Crystal record: CeLaZn4 (Imm2)

The starting structure is that of LaZn2 (Imma), with half of the La replaced by Ce in one ordered arrangement.

Method
The geometry is from PBEsol (420 eV cutoff) under symmetry constraints. Values from the machine-learned potential MACE-MPA-0 follow a separate relaxation.

Computing times, on virtual CPUs of a shared Intel Xeon (Granite Rapids) server
Method | k-points | One run
PBEsol | 9×9×9 | 70 s on 12 CPUs
MACE-MPA-0 | n/a | under 1 s on 1 CPU
One run is the wall time to compute the 6-atom cell from scratch, at fixed geometry with those k-points, plus any analysis of its bands, orbitals and charges, which differs between methods.

The density of states is a broadened average over interpolated bands, and can be 20% or more from the value at the Fermi level itself. The orbitals' densities at the program's own Fermi level add up to more than the PBEsol density of states. Two such values in three are over 10% too low, and some by half. The spins were started parallel, and another order may lie lower.

Structure
data_CeLaZn4
_symmetry_space_group_name_H-M 'Imm2'
_symmetry_Int_Tables_number 44
_cell_length_a 4.549
_cell_length_b 7.327
_cell_length_c 7.372
_cell_angle_alpha 90
_cell_angle_beta 90
_cell_angle_gamma 90
loop_
_atom_site_label
_atom_site_fract_x
_atom_site_fract_y
_atom_site_fract_z
Zn1 0 0.3135 0.8381
Zn2 0 0.1903 0.1654
La1 0 0.5 0.4546
Ce1 0 0 0.5384

Properties
Property | PBEsol | MACE-MPA-0
Formation energy (eV/atom) | −0.284 | −0.325
Spin moment per atom (μB) | 0.06 | n/a
Volume per atom (Å³) | 20.48 | 21.95
Bulk modulus (GPa) | n/a | 48
Density of states at E_F (states/eV per atom) | 1.53 | n/a

It has no band gap in PBEsol, and the states at the Fermi level are mainly Ce f. r2SCAN in a DFT program has no result, as it didn't converge within the allowed steps.

Stability
At 0 K, MACE-MPA-0 finds no imaginary vibration in a supercell of 48 atoms.